Relaxed structures: CsKSeF6

In CsKSeF6, every K atom was replaced by Na or Ag. Each began in the structure of CsKSeF6, and the atoms and the lattice relaxed within its symmetry.

CsNaSeF6 (P312), relaxed in PBEsol (our DFT code):
{"group": "P312", "cell": {"a": 5.811, "c": 6.224}, "sites": [["Cs", "1a", 0, 0, 0], ["F", "6l", 0.4027, 0.0474, 0.679], ["Na", "1d", "1/3", "2/3", 0.5], ["Se", "1f", "2/3", "1/3", 0.5]]}

CsNaSeF6 (P312), relaxed in PBEsol+D3(BJ) (VASP):
{"group": "P312", "cell": {"a": 5.755, "c": 6.098}, "sites": [["Cs", "1a", 0, 0, 0], ["F", "6l", 0.4016, 0.0445, 0.6832], ["Na", "1d", "1/3", "2/3", 0.5], ["Se", "1f", "2/3", "1/3", 0.5]]}

CsAgSeF6 (P312), relaxed in PBEsol (our DFT code):
{"group": "P312", "cell": {"a": 6.034, "c": 6.032}, "sites": [["Ag", "1d", "1/3", "2/3", 0.5], ["Cs", "1a", 0, 0, 0], ["F", "6l", 0.4081, 0.0586, 0.6827], ["Se", "1f", "2/3", "1/3", 0.5]]}

CsAgSeF6 (P312), relaxed in PBEsol+D3(BJ) (VASP):
{"group": "P312", "cell": {"a": 6.007, "c": 5.813}, "sites": [["Ag", "1d", "1/3", "2/3", 0.5], ["Cs", "1a", 0, 0, 0], ["F", "6l", 0.4082, 0.0564, 0.6896], ["Se", "1f", "2/3", "1/3", 0.5]]}

CsAgSeF6 (P312), held on the lattice of CsKSeF6, relaxed in r2SCAN (our DFT code):
{"group": "P312", "cell": {"a": 6.322, "c": 5.878}, "sites": [["Ag", "1d", "1/3", "2/3", 0.5], ["Cs", "1a", 0, 0, 0], ["F", "6l", 0.4182, 0.065, 0.6824], ["Se", "1f", "2/3", "1/3", 0.5]]}

CsAgSeF6 (P312), held on the lattice of CsKSeF6, relaxed in PBEsol (our DFT code):
{"group": "P312", "cell": {"a": 6.296, "c": 5.879}, "sites": [["Ag", "1d", "1/3", "2/3", 0.5], ["Cs", "1a", 0, 0, 0], ["F", "6l", 0.4168, 0.0633, 0.6825], ["Se", "1f", "2/3", "1/3", 0.5]]}

CsAgSeF6 (P312), held on the lattice of CsKSeF6, relaxed in PBEsol+D3(BJ) (VASP):
{"group": "P312", "cell": {"a": 6.278, "c": 5.609}, "sites": [["Ag", "1d", "1/3", "2/3", 0.5], ["Cs", "1a", 0, 0, 0], ["F", "6l", 0.4163, 0.0612, 0.6903], ["Se", "1f", "2/3", "1/3", 0.5]]}
